Relaxed structures: GaAl3N4

In GaAl3N4, every N atom was replaced by P, As or Sb. Each began in the structure of GaAl3N4, and the atoms and the lattice relaxed within its symmetry.

GaAl3N4 (Pmm2), unstable to distortion according to a learned potential, relaxed in r2SCAN (VASP):
{"group": "Pmm2", "cell": {"a": 3.301, "b": 4.26, "c": 5.719}, "sites": [["Al", "1b", 0, 0.5, 0.3317], ["Al", "1c", 0.5, 0, 0.168], ["Al", "1d", 0.5, 0.5, 0.835], ["Ga", "1a", 0, 0, 0.6653], ["N", "1a", 0, 0, 0.3257], ["N", "1b", 0, 0.5, 0.6656], ["N", "1c", 0.5, 0, 0.8408], ["N", "1d", 0.5, 0.5, 0.1679]]}

GaAl3N4 (Pmm2), unstable to distortion according to a learned potential, relaxed in PBEsol (VASP):
{"group": "Pmm2", "cell": {"a": 3.306, "b": 4.273, "c": 5.726}, "sites": [["Al", "1b", 0, 0.5, 0.3321], ["Al", "1c", 0.5, 0, 0.168], ["Al", "1d", 0.5, 0.5, 0.8347], ["Ga", "1a", 0, 0, 0.6653], ["N", "1a", 0, 0, 0.3266], ["N", "1b", 0, 0.5, 0.6658], ["N", "1c", 0.5, 0, 0.8397], ["N", "1d", 0.5, 0.5, 0.1678]]}

GaAl3P4 (Pmm2), unstable to distortion according to a learned potential, relaxed in r2SCAN (VASP):
{"group": "Pmm2", "cell": {"a": 4.037, "b": 5.611, "c": 6.985}, "sites": [["Al", "1b", 0, 0.5, 0.3338], ["Al", "1c", 0.5, 0, 0.1672], ["Al", "1d", 0.5, 0.5, 0.833], ["Ga", "1a", 0, 0, 0.6661], ["P", "1a", 0, 0, 0.333], ["P", "1b", 0, 0.5, 0.6669], ["P", "1c", 0.5, 0, 0.8331], ["P", "1d", 0.5, 0.5, 0.1669]]}

GaAl3P4 (Pmm2), unstable to distortion according to a learned potential, relaxed in PBEsol (VASP):
{"group": "Pmm2", "cell": {"a": 4.064, "b": 5.497, "c": 7.01}, "sites": [["Al", "1b", 0, 0.5, 0.3338], ["Al", "1c", 0.5, 0, 0.1669], ["Al", "1d", 0.5, 0.5, 0.833], ["Ga", "1a", 0, 0, 0.6665], ["P", "1a", 0, 0, 0.3331], ["P", "1b", 0, 0.5, 0.6675], ["P", "1c", 0.5, 0, 0.8321], ["P", "1d", 0.5, 0.5, 0.1671]]}

GaAl3As4 (Pmm2), unstable to distortion according to a learned potential, relaxed in r2SCAN (VASP):
{"group": "Pmm2", "cell": {"a": 4.22, "b": 5.794, "c": 7.266}, "sites": [["Al", "1b", 0, 0.5, 0.3341], ["Al", "1c", 0.5, 0, 0.167], ["Al", "1d", 0.5, 0.5, 0.8329], ["As", "1a", 0, 0, 0.3319], ["As", "1b", 0, 0.5, 0.6678], ["As", "1c", 0.5, 0, 0.8326], ["As", "1d", 0.5, 0.5, 0.1675], ["Ga", "1a", 0, 0, 0.6662]]}

GaAl3As4 (Pmm2), unstable to distortion according to a learned potential, relaxed in PBEsol (VASP):
{"group": "Pmm2", "cell": {"a": 4.24, "b": 5.628, "c": 7.38}, "sites": [["Al", "1b", 0, 0.5, 0.3333], ["Al", "1c", 0.5, 0, 0.167], ["Al", "1d", 0.5, 0.5, 0.8331], ["As", "1a", 0, 0, 0.334], ["As", "1b", 0, 0.5, 0.6662], ["As", "1c", 0.5, 0, 0.8341], ["As", "1d", 0.5, 0.5, 0.1655], ["Ga", "1a", 0, 0, 0.6667]]}

GaAl3Sb4 (Pmm2), unstable to distortion according to a learned potential, relaxed in r2SCAN (VASP):
{"group": "Pmm2", "cell": {"a": 4.487, "b": 5.987, "c": 8.413}, "sites": [["Al", "1b", 0, 0.5, 0.3321], ["Al", "1c", 0.5, 0, 0.1681], ["Al", "1d", 0.5, 0.5, 0.832], ["Ga", "1a", 0, 0, 0.6681], ["Sb", "1a", 0, 0, 0.3436], ["Sb", "1b", 0, 0.5, 0.6564], ["Sb", "1c", 0.5, 0, 0.8446], ["Sb", "1d", 0.5, 0.5, 0.1551]]}

GaAl3Sb4 (Pmm2), unstable to distortion according to a learned potential, relaxed in PBEsol (VASP):
{"group": "Pmm2", "cell": {"a": 4.439, "b": 5.875, "c": 8.519}, "sites": [["Al", "1b", 0, 0.5, 0.3317], ["Al", "1c", 0.5, 0, 0.1684], ["Al", "1d", 0.5, 0.5, 0.8315], ["Ga", "1a", 0, 0, 0.6689], ["Sb", "1a", 0, 0, 0.3473], ["Sb", "1b", 0, 0.5, 0.6531], ["Sb", "1c", 0.5, 0, 0.8474], ["Sb", "1d", 0.5, 0.5, 0.1517]]}
